Relaxed structures: BaPtSn3

In BaPtSn3, a fraction x of the Ba atoms was replaced by Sr. Every composition used one cell of 10 atoms with 2 of these sites, and the atoms and the lattice relaxed.

BaPtSn3 (Fmm2), relaxed in r2SCAN (our DFT code):
{"group": "Fmm2", "cell": {"a": 6.983, "b": 6.996, "c": 11.119}, "sites": [["Ba", "4a", 0, 0, 0.0002], ["Pt", "4a", 0, 0, 0.3469], ["Sn", "4a", 0, 0, 0.5849], ["Sn", "8b", 0.25, 0.25, 0.2484]]}

BaPtSn3 (Fmm2), relaxed in PBEsol (our DFT code):
{"group": "Fmm2", "cell": {"a": 6.918, "b": 6.93, "c": 11.032}, "sites": [["Ba", "4a", 0, 0, 0.0007], ["Pt", "4a", 0, 0, 0.3472], ["Sn", "4a", 0, 0, 0.5845], ["Sn", "8b", 0.25, 0.25, 0.2482]]}

BaPtSn3 (Fmm2), relaxed in HSE06 (our DFT code):
{"group": "Fmm2", "cell": {"a": 6.948, "b": 6.956, "c": 11.14}, "sites": [["Ba", "4a", 0, 0, 0.0011], ["Pt", "4a", 0, 0, 0.3469], ["Sn", "4a", 0, 0, 0.584], ["Sn", "8b", 0.25, 0.25, 0.2484]]}

BaSrPt2Sn6 (Amm2), relaxed in PBEsol (our DFT code):
{"group": "Amm2", "cell": {"a": 6.877, "b": 6.887, "c": 11.027}, "sites": [["Ba", "2b", 0.5, 0, 0.4998], ["Pt", "2a", 0, 0, 0.6527], ["Pt", "2b", 0.5, 0, 0.1511], ["Sn", "2a", 0, 0, 0.4167], ["Sn", "2b", 0.5, 0, 0.9153], ["Sn", "8f", 0.2489, 0.2488, 0.252], ["Sr", "2a", 0, 0, 0.9988]]}

BaSrPt2Sn6 (Amm2), relaxed in MS-PBEl (VASP):
{"group": "Amm2", "cell": {"a": 6.904, "b": 6.925, "c": 11.12}, "sites": [["Ba", "2b", 0.5, 0, 0.5002], ["Pt", "2a", 0, 0, 0.6524], ["Pt", "2b", 0.5, 0, 0.1508], ["Sn", "2a", 0, 0, 0.4171], ["Sn", "2b", 0.5, 0, 0.9155], ["Sn", "8f", 0.2483, 0.2484, 0.2517], ["Sr", "2a", 0, 0, 0.9996]]}

BaSrPt2Sn6 (Amm2), relaxed in HSE06 (our DFT code):
{"group": "Amm2", "cell": {"a": 6.904, "b": 6.909, "c": 11.128}, "sites": [["Ba", "2b", 0.5, 0, 0.4996], ["Pt", "2a", 0, 0, 0.6528], ["Pt", "2b", 0.5, 0, 0.1514], ["Sn", "2a", 0, 0, 0.4172], ["Sn", "2b", 0.5, 0, 0.916], ["Sn", "8f", 0.2487, 0.2488, 0.2517], ["Sr", "2a", 0, 0, 0.9985]]}

SrPtSn3 (Fmm2), relaxed in r2SCAN (our DFT code):
{"group": "Fmm2", "cell": {"a": 6.872, "b": 6.884, "c": 11.117}, "sites": [["Pt", "4a", 0, 0, 0.3493], ["Sn", "4a", 0, 0, 0.5834], ["Sn", "8b", 0.25, 0.25, 0.248], ["Sr", "4a", 0, 0, 0.0001]]}

SrPtSn3 (Fmm2), relaxed in HSE06 (our DFT code):
{"group": "Fmm2", "cell": {"a": 6.845, "b": 6.85, "c": 11.153}, "sites": [["Pt", "4a", 0, 0, 0.3497], ["Sn", "4a", 0, 0, 0.5828], ["Sn", "8b", 0.25, 0.25, 0.248], ["Sr", "4a", 0, 0, 0.0002]]}
